Hexagonal MgAg2Zn3 from first principles

This crystal was modelled from MgPd2Zn3 (P6/mmm) by replacing Pd by Ag.

Our DFT code relaxed the cell in r2SCAN, with our DFT code's soft PAW datasets, plane waves to 500 eV, Gaussian smearing of 0.1 eV. A copy was also relaxed with the hybrid HSE06 (our DFT code).

Computing times, on virtual CPUs of a shared AMD EPYC server
Method | k-points | One run
r2SCAN (our DFT code) | 9×9×9 | 43 s on 1 CPU
OFR2 (VASP) | 9×9×9 | not given
r2SCAN+SOC (our DFT code) | 9×9×9 | 77 s on 1 CPU
HSE06 (our DFT code) | 7×7×7 | 48 s on 4 CPUs
HISS+SOC (our DFT code) | 7×7×7 | 1.8 min on 16 CPUs
One run is the wall time to compute the 6-atom cell from scratch, at fixed geometry with those k-points, plus any analysis of its bands, orbitals and charges, which differs between methods.

A machine-learned potential finds that this structure, once disturbed, distorts and gains at least 36 meV per atom. The plasma energy is the unscreened one, from the bands' slopes on the Fermi surface, which was sampled on a fine grid of its own, and not on the k-mesh. It is not the plasmon's energy, which is shifted by transitions between bands. Among metals that have been measured, Drude fits to optical data mostly come within 10% of such values for simple and noble metals. They are up to about 40% lower for transition metals and their compounds, and lower still for strongly correlated ones. The mean over directions is a root mean square. The product ρλ of resistivity and mean free path follows from the Fermi surface alone, which was sampled on a fine grid of its own, and not on the k-mesh. It assumes one mean free path λ for all electrons, and gives neither ρ nor λ by itself. The smaller it is, the less resistivity a thin film's or wire's surfaces add. As a guide to real films it is rough: among metals that have been measured, fits to resistivity against thickness match it for some, and are larger for most, at times tenfold. The mean over directions is a harmonic one. HSE06 tends to make a metal's bands too wide and its moments too large, so a GGA is often nearer to measurement.

The crystal is hexagonal (P6/mmm). Its primitive cell in extended XYZ format, in Å:
6
Lattice="5.1363 0 0 -2.5682 4.4482 0 0 0 4.4781" pbc="T T T"
Mg 0 0 0
Zn 2.568 0 2.239
Zn 1.284 2.224 2.239
Zn -1.284 2.224 2.239
Ag 0 2.965 0
Ag 2.568 1.483 0

At 0 K, PBEsol in our DFT code finds a vibration that is very soft or unstable.

Property | r2SCAN | HSE06
Formation energy (eV/atom) | −0.066 | −0.080
Volume per atom (Å³) | 17.05 | 17.67
Drude plasma energy (mean over directions), in eV | 6.82 | n/a
Resistivity times mean free path, ρλ (mean over directions), in 10⁻¹⁶ Ω m² | 11.5 | n/a

It has no band gap in r2SCAN. It has none in HSE06 or HISS+SOC either.